Relaxed structures: Fe2Pt3Ni

Films of Fe2Pt3Ni with (001) faces were cut to different thicknesses. Each has the bulk's composition, and bare surfaces. Indices refer to the conventional cell of the ordered crystal (P2/m). On the tetragonal axes of the simpler crystal in which Fe and Ni aren't told apart, (001) is of the type {101}. The in-plane lattice was held at the bulk's, and all atoms relaxed.

The (001) surface of Fe2Pt3Ni (P2/m), 6.6 Å film, spin-polarized, relaxed in PBE (VASP):
6
Lattice="4.617 0 0 0 2.7262 0 0 0 17.4035" pbc="T T F"
Fe 1.408 0 6.526
Pt 3.778 1.363 6.551
Ni 4.402 0 8.702
Pt 2.093 1.363 8.702
Fe 2.778 0 10.878
Pt 0.408 1.363 10.852

The (001) surface of Fe2Pt3Ni (P2/m), 13.2 Å film, spin-polarized, relaxed in PBE (VASP):
12
Lattice="4.617 0 0 0 2.7262 0 0 0 23.9915" pbc="T T F"
Pt 3.72 1.363 6.532
Fe 1.354 0 6.551
Ni 4.385 0 8.669
Pt 2.07 1.363 8.722
Fe 2.783 0 10.94
Pt 0.463 1.363 10.878
Fe 1.187 0 13.051
Pt 3.508 1.363 13.113
Ni 4.203 0 15.322
Pt 1.901 1.363 15.27
Fe 2.617 0 17.44
Pt 0.251 1.363 17.459

The (001) surface of Fe2Pt3Ni (P2/m), 19.8 Å film, spin-polarized, relaxed in PBE (VASP):
18
Lattice="4.617 0 0 0 2.7262 0 0 0 30.5795" pbc="T T F"
Fe 1.357 0 6.533
Pt 3.725 1.363 6.534
Ni 4.37 0 8.682
Pt 2.055 1.363 8.707
Fe 2.799 0 10.91
Pt 0.479 1.363 10.888
Fe 1.142 0 13.089
Pt 3.462 1.363 13.089
Ni 4.186 0 15.29
Pt 1.878 1.363 15.29
Fe 2.614 0 17.491
Pt 0.293 1.363 17.491
Fe 0.956 0 19.669
Pt 3.277 1.363 19.691
Ni 4.002 0 21.897
Pt 1.7 1.363 21.872
Fe 2.398 0 24.047
Pt 0.03 1.363 24.046
